TaCoGe (P4/nmm)

This crystal was built from ZrCoGe (P4/nmm) by replacing Zr by Ta.

Method
r2SCAN: meta-GGA DFT, gave the structure
HSE06: hybrid DFT, relaxed for itself
PBEsol: plane-wave DFT, relaxed for itself
MACE-MPA-0: machine-learned potential, relaxed for itself

Computing times, on virtual CPUs of a shared Intel Xeon server
Method | k-points | One run
r2SCAN | 11×11×6 | 2.4 min on 1 CPU
PBEsol | 11×11×6 | 97 s on 1 CPU
r2SCAN+rVV10 | 11×11×6 | 96 s on 1 CPU
HSE06 | 9×9×5 | 2.6 min on 6 CPUs
MACE-MPA-0 | n/a | 1.5 s on 1 CPU
One run is the wall time to compute the 6-atom cell from scratch, at fixed geometry with those k-points, plus any analysis of its bands, orbitals and charges, which differs between methods.

The properties listed below are for a state with no moment on Co. HSE06 tends to make a metal's bands too wide and its moments too large, so a GGA is often nearer to measurement. The density of states is a broadened average over interpolated bands, and can be 20% or more from the value at the Fermi level itself.

Properties
Property | r2SCAN | HSE06 | PBEsol | MACE-MPA-0
Formation energy (eV/atom) | −0.314 | −0.255 | −0.436 | −0.350
Volume per atom (Å³) | 13.96 | 13.85 | 13.82 | 14.41
Bulk modulus (GPa) | n/a | 231 | 223 | 196
Density of states at E_F (states/eV per atom) | 0.36 | 0.24 | 0.42 | n/a
Shear modulus (GPa) | n/a | 106 | 98 | 62
Debye temperature from elasticity (K) | n/a | 404 | 388 | 314
Highest phonon at Γ (cm⁻¹) | 323 | 335 | 322 | 286

It has no band gap in r2SCAN, and the states at the Fermi level are mainly Co d and Ta d. It has none in HSE06 either.

Stability
At 0 K, r2SCAN finds no imaginary vibration at the zone centre.

Structure
{"space_group": "P4/nmm (No. 129, origin choice 1)", "abc_angstrom": [3.675, 3.675, 6.201], "angles": [90, 90, 90], "sites": [["Co", "2a", 0, 0, 0], ["Ge", "2c", 0, 0.5, 0.243], ["Ta", "2c", 0.5, 0, 0.3298]]}